B2NP (Imm2)

The starting structure is that of BN (P6_3/mmc), with 1/2 of the N replaced by P in one ordered arrangement.

We optimised the atoms and lattice with plane-wave rVV10 in the DFT code, keeping the symmetry. We then ran the hybrid HSE06 on the result.

Computing times, on virtual CPUs of a shared Intel Xeon (Granite Rapids) server
Method | k-points | One run
rVV10 | 11×11×11 | 2.6 min on 4 CPUs
r2SCAN | 11×11×11 | 6.4 min on 2 CPUs
HSE06 | 6×6×6 | 34 min on 8 CPUs
One run is the wall time to compute the 16-atom cell from scratch, at fixed geometry with those k-points, plus any analysis of its bands, orbitals and charges, which differs between methods.

A machine-learned potential finds that this structure, once disturbed, distorts and gains at least 338 meV per atom. The formation energy's elemental references include orthorhombic P. The geometry comes from the rVV10 functional, which tends to make lattice constants too large, by up to about 3%.

Property | Method and value
Band gap (eV) | HSE06 gives 0.44
Formation energy (eV/atom) | rVV10 gives −0.088
Volume per atom (Å³) | rVV10 gives 12.92

The tight-binding model GFN1-xTB has no result, as it relaxes the parent to another structure.

data_B2NP
_symmetry_space_group_name_H-M 'Imm2'
_symmetry_Int_Tables_number 44
_cell_length_a 2.882
_cell_length_b 28.261
_cell_length_c 5.076
_cell_angle_alpha 90
_cell_angle_beta 90
_cell_angle_gamma 90
loop_
_atom_site_label
_atom_site_fract_x
_atom_site_fract_y
_atom_site_fract_z
B1 0 0.127 0.9646
B2 0 0.2503 0.2483
B3 0 0.373 0.8823
B4 0.5 0 0.4101
B5 0 0 0.9101
N1 0 0.2502 0.9097
N2 0 0.127 0.2531
P1 0 0.3725 0.2527
P2 0 0 0.5793
P3 0.5 0 0.079